CdCoSe2 (Cm)

CdCoSe2 was derived from CdMnSe2 (P3m1) by replacing Mn by Co.

Method
We optimised the atoms and lattice with plane-wave PBEsol in Quantum ESPRESSO, keeping the symmetry. We then ran the hybrid HSE06 (VASP) and rev-vdW-DF2+U (VASP; U = 4.5 eV on Mn d, U = 5 eV on Co d, U = 7.5 eV on Zn d) on the result. For comparison we relaxed it with the machine-learned potential MACE-MPA-0.

Computing times, on virtual CPUs of a shared Intel Xeon server
Method | k-points | One run
PBEsol (Quantum ESPRESSO) | 6×4×6 | 5.3 min on 8 CPUs
rev-vdW-DF2+U (VASP) | 6×4×6 | not given
HSE06 (VASP) | 4×2×4 | not given
MACE-MPA-0 | n/a | under 1 s on 1 CPU
One run is the wall time to compute the 8-atom cell from scratch, at fixed geometry with those k-points, plus any analysis of its bands, orbitals and charges, which differs between methods.

The relaxed crystal lies within 0.1 Å of the higher symmetry P3m1. In a test of crystals so near a higher symmetry, about one in twenty had stopped over 1 meV per atom short of its minimum. Bulk CdCoSe2 was computed with one antiparallel order, which can lower its symmetry. At its relaxed geometry under PBEsol, the parallel order ends about 55 meV per magnetic atom higher, and no other order was tried.

Properties
Property | Method and value
Band gap (eV) | PBEsol gives 0.00, HSE06 gives 2.06, rev-vdW-DF2+U gives 1.18
Formation energy (eV/atom) | PBEsol gives −0.152, MACE-MPA-0 gives −0.211
Volume per atom (Å³) | PBEsol gives 23.15, MACE-MPA-0 gives 24.37
Bulk modulus (GPa) | MACE-MPA-0 gives 35

It has no band gap in PBEsol.

Stability
At 0 K, MACE-MPA-0 finds no imaginary vibration in a supercell of 16 atoms.

Structure
The crystal is monoclinic (Cm). Its 8-atom cell in extended XYZ format, in Å:
8
Lattice="0 0 3.98 0.0425 -6.8402 0 6.825 -3.3887 -1.99" pbc="T T T"
Co 6.816 -6.836 0
Co 6.795 -3.415 1.99
Se 6.186 -9.108 0
Se 2.33 -6.803 0
Se 6.164 -5.688 1.99
Se 2.309 -3.383 1.99
Cd 3.535 -2.247 0
Cd 3.556 -5.667 1.99

Cd has 4 Se at 2.60 to 2.61 Å; Co has 4 Se at 2.32 to 2.39 Å.